Relaxed structures: HfZrAg

One point defect at a time was put into HfZrAg: Zr vacancy; Hf vacancy; O interstitial. The perfect cell has 24 atoms. Its lattice was held, and the atoms relaxed.

A neutral Zr vacancy in HfZrAg (P4/nmm), 24-atom cell, relaxed in r2SCAN:
{"group": "I4mm", "cell": {"a": 6.277, "c": 25.43}, "sites": [["Ag", "2a", 0, 0, 0.213], ["Ag", "2a", 0, 0, 0.7177], ["Ag", "4b", 0, 0.5, 0.2153], ["Ag", "8c", 0.2406, 0.2406, 0.2878], ["Hf", "2a", 0, 0, 0.0435], ["Hf", "2a", 0, 0, 0.5443], ["Hf", "4b", 0, 0.5, 0.0426], ["Hf", "8c", 0.243, 0.243, 0.9557], ["Zr", "2a", 0, 0, 0.8671], ["Zr", "4b", 0, 0.5, 0.3661], ["Zr", "8c", 0.2492, 0.2492, 0.6311]]}

A neutral Zr vacancy in HfZrAg (P4/nmm), 24-atom cell, relaxed in PBEsol:
{"group": "I4mm", "cell": {"a": 6.2, "c": 25.076}, "sites": [["Ag", "2a", 0, 0, 0.213], ["Ag", "2a", 0, 0, 0.7179], ["Ag", "4b", 0, 0.5, 0.2153], ["Ag", "8c", 0.2402, 0.2402, 0.2879], ["Hf", "2a", 0, 0, 0.0435], ["Hf", "2a", 0, 0, 0.5431], ["Hf", "4b", 0, 0.5, 0.0428], ["Hf", "8c", 0.2457, 0.2457, 0.9553], ["Zr", "2a", 0, 0, 0.8663], ["Zr", "4b", 0, 0.5, 0.366], ["Zr", "8c", 0.2491, 0.2491, 0.6317]]}

A neutral Hf vacancy in HfZrAg (P4/nmm), 24-atom cell, relaxed in r2SCAN:
{"group": "I4mm", "cell": {"a": 6.277, "c": 25.43}, "sites": [["Ag", "2a", 0, 0, 0.2118], ["Ag", "2a", 0, 0, 0.7136], ["Ag", "4b", 0, 0.5, 0.2136], ["Ag", "8c", 0.2483, 0.2483, 0.2859], ["Hf", "2a", 0, 0, 0.5446], ["Hf", "4b", 0, 0.5, 0.0459], ["Hf", "8c", 0.2493, 0.2493, 0.456], ["Zr", "2a", 0, 0, 0.371], ["Zr", "2a", 0, 0, 0.8688], ["Zr", "4b", 0, 0.5, 0.3705], ["Zr", "8c", 0.2485, 0.2485, 0.6297]]}

A neutral Hf vacancy in HfZrAg (P4/nmm), 24-atom cell, relaxed in PBEsol:
{"group": "I4mm", "cell": {"a": 6.2, "c": 25.076}, "sites": [["Ag", "2a", 0, 0, 0.2117], ["Ag", "2a", 0, 0, 0.7134], ["Ag", "4b", 0, 0.5, 0.2133], ["Ag", "8c", 0.2481, 0.2481, 0.2859], ["Hf", "2a", 0, 0, 0.544], ["Hf", "4b", 0, 0.5, 0.0454], ["Hf", "8c", 0.2496, 0.2496, 0.9568], ["Zr", "2a", 0, 0, 0.3708], ["Zr", "2a", 0, 0, 0.8683], ["Zr", "4b", 0, 0.5, 0.3702], ["Zr", "8c", 0.249, 0.249, 0.6299]]}

A neutral O interstitial in HfZrAg (P4/nmm), 24-atom cell, relaxed in r2SCAN:
{"group": "I4mm", "cell": {"a": 6.277, "c": 25.43}, "sites": [["Ag", "2a", 0, 0, 0.2143], ["Ag", "2a", 0, 0, 0.7143], ["Ag", "4b", 0, 0.5, 0.2143], ["Ag", "8c", 0.25, 0.25, 0.7853], ["Hf", "2a", 0, 0, 0.0426], ["Hf", "2a", 0, 0, 0.5454], ["Hf", "4b", 0, 0.5, 0.0457], ["Hf", "8c", 0.2468, 0.2468, 0.9559], ["O", "2a", 0, 0, 0.457], ["Zr", "2a", 0, 0, 0.3683], ["Zr", "2a", 0, 0, 0.8684], ["Zr", "4b", 0, 0.5, 0.3668], ["Zr", "8c", 0.2495, 0.2495, 0.6319]]}

A neutral O interstitial in HfZrAg (P4/nmm), 24-atom cell, relaxed in PBEsol:
{"group": "I4mm", "cell": {"a": 6.2, "c": 25.076}, "sites": [["Ag", "2a", 0, 0, 0.2143], ["Ag", "2a", 0, 0, 0.7143], ["Ag", "4b", 0, 0.5, 0.2143], ["Ag", "8c", 0.2499, 0.2499, 0.7853], ["Hf", "2a", 0, 0, 0.0431], ["Hf", "2a", 0, 0, 0.5455], ["Hf", "4b", 0, 0.5, 0.0454], ["Hf", "8c", 0.2461, 0.2461, 0.9561], ["O", "2a", 0, 0, 0.4561], ["Zr", "2a", 0, 0, 0.3677], ["Zr", "2a", 0, 0, 0.868], ["Zr", "4b", 0, 0.5, 0.3664], ["Zr", "8c", 0.2497, 0.2497, 0.6323]]}
